Relaxed structures: CaMoO4

In CaMoO4, one Ca atom in 4 was replaced by Zr, Hf or Ta. All runs used one cell of 24 atoms, in which the atoms and the lattice relaxed.

Zr substituting for Ca in CaMoO4 (I41/a), 1 in 4, spin-polarized, relaxed in r2SCAN:
24
Lattice="2.5445 2.5685 -5.5658 -2.5445 -2.5685 -5.5658 -5.1448 5.1921 0" pbc="T T T"
Ca -0.01 0.007 -11.125
O -1.34 0.869 -9.334
O -3.991 4.243 -9.139
Mo -2.558 0.014 -8.317
Zr -5.131 2.61 -8.347
Mo -2.586 5.178 -8.322
O -1.612 -1.423 -7.563
O -3.505 1.451 -7.563
O -1.665 3.966 -7.338
O -3.507 6.391 -7.338
O -0.928 1.122 -6.549
O -4.36 3.815 -6.533
Ca -2.563 2.589 -5.559
Mo -5.107 5.157 -5.598
O -1.129 -0.904 -4.581
O -3.988 0.931 -4.581
O -1.357 4.435 -4.621
O -3.816 5.922 -4.621
O -1.232 1.727 -3.768
O -3.726 3.545 -3.573
Ca -2.558 0.014 -2.788
O -1.644 1.474 -0.984
O -3.357 3.973 -0.968
Mo -2.61 2.631 -0.032

Zr substituting for Ca in CaMoO4 (I41/a), 1 in 4, spin-polarized, relaxed in PBEsol:
24
Lattice="2.4017 2.5216 -5.5115 -2.4017 -2.5216 -5.5115 -5.1595 5.3979 0" pbc="T T T"
Ca 0.003 0.013 -10.983
O -1.333 0.84 -9.197
O -3.947 4.456 -9.069
Mo -2.491 0.089 -8.091
Mo -2.669 5.309 -8.024
O -1.471 -1.356 -7.455
O -3.51 1.533 -7.455
O -1.596 4.069 -7.195
O -3.741 6.549 -7.195
O -4.231 3.981 -6.557
O -1.086 1.145 -6.509
Mo -5.101 5.364 -5.699
Ca -2.583 2.686 -5.472
O -1.099 -0.801 -4.593
O -3.883 0.978 -4.593
O -1.458 4.568 -4.565
O -3.879 6.051 -4.565
O -1.247 1.859 -3.685
O -3.792 3.64 -3.557
Ca -2.491 0.089 -2.783
Zr -2.669 5.309 -2.801
O -1.494 1.554 -0.998
O -3.508 4.116 -1.046
Mo -2.638 2.732 -0.187

Zr substituting for Ca in CaMoO4 (I41/a), 1 in 4, spin-polarized, relaxed in r2SCAN+rVV10:
24
Lattice="2.5185 2.5553 -5.5238 -2.5185 -2.5553 -5.5238 -5.1357 5.2084 0" pbc="T T T"
Ca -0.009 0.012 -11.037
O -1.338 0.869 -9.265
O -3.983 4.263 -9.084
Mo -2.543 0.024 -8.229
Mo -2.593 5.184 -8.237
O -1.589 -1.414 -7.492
O -3.497 1.463 -7.492
O -1.639 3.98 -7.262
O -3.546 6.388 -7.262
O -0.956 1.121 -6.512
O -4.328 3.827 -6.498
Mo -5.092 5.178 -5.58
Ca -2.559 2.592 -5.513
O -1.368 4.434 -4.578
O -3.817 5.934 -4.578
O -1.112 -0.893 -4.547
O -3.974 0.942 -4.547
O -1.23 1.736 -3.742
O -3.721 3.549 -3.56
Ca -2.543 0.024 -2.772
Zr -2.593 5.184 -2.764
O -1.612 1.483 -0.988
O -3.376 3.986 -0.974
Mo -2.612 2.635 -0.057

Zr substituting for Ca in CaMoO4 (I41/a), 1 in 4, spin-polarized, relaxed in HSE06:
24
Lattice="2.5447 2.5669 -5.6135 -2.5447 -2.5669 -5.6135 -5.1354 5.1791 0" pbc="T T T"
O -1.331 0.862 -9.404
O -3.981 4.228 -9.189
Mo -2.556 0.011 -8.406
Mo -2.579 5.168 -8.375
O -1.608 -1.424 -7.652
O -3.504 1.446 -7.652
O -1.677 3.942 -7.416
O -3.482 6.393 -7.416
O -0.895 1.118 -6.582
O -4.367 3.812 -6.574
Ca -2.548 2.586 -5.606
Ca 2.525 2.57 -5.606
Mo -5.102 5.135 -5.639
O -1.345 4.446 -4.682
O -3.814 5.889 -4.682
O -1.135 -0.889 -4.644
O -3.977 0.911 -4.644
O -1.237 1.728 -3.791
O -3.722 3.541 -3.576
Ca -2.556 0.011 -2.813
Zr -2.579 5.168 -2.806
O -1.673 1.472 -0.968
O -3.336 3.957 -0.961
Mo -2.601 2.634 -0.026

Hf substituting for Ca in CaMoO4 (I41/a), 1 in 4, spin-polarized, relaxed in r2SCAN:
24
Lattice="2.5365 2.5641 -5.5508 -2.5365 -2.5641 -5.5508 -5.1372 5.1917 0" pbc="T T T"
Ca -0.01 0.008 -11.095
O -1.342 0.869 -9.314
O -3.994 4.238 -9.108
Mo -2.553 0.016 -8.285
Mo -2.585 5.176 -8.304
O -1.601 -1.43 -7.553
O -3.504 1.462 -7.553
O -1.654 3.975 -7.307
O -3.515 6.377 -7.307
O -0.937 1.112 -6.533
O -4.359 3.799 -6.522
Mo -5.092 5.152 -5.588
Ca -2.559 2.588 -5.544
O -1.117 -0.908 -4.564
O -3.988 0.94 -4.564
O -1.371 4.445 -4.606
O -3.798 5.907 -4.606
O -1.227 1.727 -3.763
O -3.711 3.549 -3.557
Ca -2.553 0.016 -2.781
Hf -2.585 5.176 -2.774
O -1.632 1.484 -0.983
O -3.347 3.989 -0.971
Mo -2.614 2.635 -0.038

Hf substituting for Ca in CaMoO4 (I41/a), 1 in 4, spin-polarized, relaxed in PBEsol:
24
Lattice="2.3993 2.5196 -5.5015 -2.3993 -2.5196 -5.5015 -5.1519 5.3912 0" pbc="T T T"
Ca 0.003 0.014 -10.964
O -1.331 0.839 -9.182
O -3.947 4.445 -9.047
Mo -2.488 0.088 -8.074
Mo -2.664 5.303 -8.012
O -1.465 -1.365 -7.453
O -3.51 1.541 -7.453
O -1.588 4.067 -7.178
O -3.74 6.539 -7.178
O -4.229 3.962 -6.55
O -1.091 1.133 -6.495
Mo -5.087 5.352 -5.689
Ca -2.579 2.682 -5.462
O -1.092 -0.805 -4.58
O -3.884 0.981 -4.58
O -1.466 4.571 -4.555
O -3.863 6.035 -4.555
O -1.245 1.856 -3.68
O -3.781 3.642 -3.546
Ca -2.488 0.088 -2.778
Hf -2.664 5.303 -2.797
O -1.485 1.562 -0.993
O -3.498 4.125 -1.049
Mo -2.641 2.735 -0.188

Hf substituting for Ca in CaMoO4 (I41/a), 1 in 4, spin-polarized, relaxed in r2SCAN+rVV10:
24
Lattice="2.5189 2.5524 -5.5077 -2.5189 -2.5524 -5.5077 -5.1253 5.1917 0" pbc="T T T"
Ca -0.009 0.011 -11.006
O -1.343 0.872 -9.25
O -3.988 4.244 -9.05
Mo -2.541 0.022 -8.205
Mo -2.585 5.17 -8.234
O -1.587 -1.424 -7.481
O -3.494 1.467 -7.481
O -1.632 3.982 -7.233
O -3.537 6.358 -7.233
O -0.959 1.106 -6.496
O -4.333 3.797 -6.479
Mo -5.075 5.158 -5.56
Ca -2.554 2.585 -5.499
O -1.376 4.433 -4.561
O -3.793 5.907 -4.561
O -1.1 -0.906 -4.522
O -3.981 0.95 -4.522
O -1.219 1.724 -3.742
O -3.7 3.544 -3.542
Ca -2.541 0.022 -2.762
Hf -2.585 5.17 -2.755
O -1.603 1.489 -0.989
O -3.355 3.99 -0.972
Mo -2.613 2.63 -0.052

Hf substituting for Ca in CaMoO4 (I41/a), 1 in 4, spin-polarized, relaxed in HSE06:
24
Lattice="2.5386 2.5646 -5.5978 -2.5386 -2.5646 -5.5978 -5.1326 5.1841 0" pbc="T T T"
O -1.332 0.862 -9.381
O -3.983 4.233 -9.163
Mo -2.552 0.014 -8.373
Mo -2.58 5.17 -8.353
O -1.603 -1.428 -7.633
O -3.502 1.455 -7.633
O -1.669 3.955 -7.385
O -3.492 6.386 -7.385
O -0.899 1.113 -6.565
O -4.368 3.805 -6.563
Ca -2.546 2.588 -5.589
Ca 2.518 2.569 -5.589
Mo -5.093 5.136 -5.63
O -1.356 4.459 -4.666
O -3.804 5.882 -4.666
O -1.125 -0.889 -4.628
O -3.98 0.917 -4.628
O -1.235 1.73 -3.783
O -3.716 3.544 -3.566
Ca -2.552 0.014 -2.805
Hf -2.58 5.17 -2.798
O -1.667 1.479 -0.967
O -3.331 3.971 -0.966
Mo -2.606 2.64 -0.032

Ta substituting for Ca in CaMoO4 (I41/a), 1 in 4, spin-polarized, relaxed in r2SCAN:
24
Lattice="2.3878 2.5029 -5.5152 -2.3878 -2.5029 -5.5152 -5.1345 5.3776 0" pbc="T T T"
Ca -5.118 5.373 -10.994
O -1.346 0.827 -9.217
O -3.98 4.371 -9.033
Mo -2.478 0.093 -8.082
Mo -2.657 5.285 -8.025
O -1.413 -1.437 -7.566
O -3.542 1.623 -7.566
O -1.545 4.077 -7.194
O -3.769 6.493 -7.194
O -4.21 3.943 -6.59
O -1.176 1.07 -6.511
Mo -5.075 5.341 -5.678
Ca -2.584 2.693 -5.479
O -1.515 4.583 -4.551
O -3.799 5.986 -4.551
O -1.08 -0.834 -4.545
O -3.875 1.019 -4.545
O -1.221 1.861 -3.702
O -3.722 3.695 -3.518
Ca -2.478 0.093 -2.797
Ta -2.657 5.285 -2.794
O -3.491 4.123 -1.075
O -1.391 1.619 -0.996
Mo -2.627 2.725 -0.163

Ta substituting for Ca in CaMoO4 (I41/a), 1 in 4, spin-polarized, relaxed in PBEsol:
24
Lattice="2.3711 2.4939 -5.4809 -2.3711 -2.4939 -5.4809 -5.1196 5.3781 0" pbc="T T T"
Ca -0.003 0.002 -10.916
O -1.336 0.839 -9.168
O -3.961 4.381 -8.983
Mo -2.465 0.098 -8.013
Mo -2.654 5.281 -7.963
O -1.391 -1.426 -7.501
O -3.54 1.621 -7.501
O -1.535 4.064 -7.136
O -3.773 6.497 -7.136
O -1.167 1.078 -6.476
O -4.185 3.939 -6.549
Mo -5.051 5.337 -5.664
Ca -2.557 2.687 -5.435
O -1.063 -0.836 -4.534
O -3.868 1.031 -4.534
O -1.508 4.583 -4.517
O -3.801 5.978 -4.517
O -1.224 1.85 -3.687
O -3.718 3.686 -3.502
Ca -2.465 0.098 -2.788
Ta -2.654 5.281 -2.779
O -3.494 4.128 -1.068
O -1.393 1.611 -0.995
Mo -2.628 2.73 -0.183

Ta substituting for Ca in CaMoO4 (I41/a), 1 in 4, spin-polarized, relaxed in r2SCAN+rVV10:
24
Lattice="2.3798 2.4916 -5.4764 -2.3798 -2.4916 -5.4764 -5.1301 5.3653 0" pbc="T T T"
Ca -5.118 5.362 -10.917
O -1.349 0.836 -9.164
O -3.979 4.367 -8.983
Mo -2.472 0.096 -8.027
Mo -2.658 5.27 -7.971
O -1.402 -1.418 -7.497
O -3.543 1.609 -7.497
O -1.54 4.065 -7.14
O -3.776 6.475 -7.14
O -4.192 3.933 -6.552
O -1.182 1.074 -6.468
Mo -5.074 5.327 -5.642
Ca -2.577 2.686 -5.44
O -1.078 -0.834 -4.5
O -3.867 1.025 -4.5
O -1.516 4.57 -4.509
O -3.799 5.969 -4.509
O -1.216 1.847 -3.688
O -3.716 3.681 -3.507
Ca -2.472 0.096 -2.771
Ta -2.658 5.27 -2.779
O -3.503 4.115 -1.076
O -1.383 1.608 -0.992
Mo -2.621 2.721 -0.165
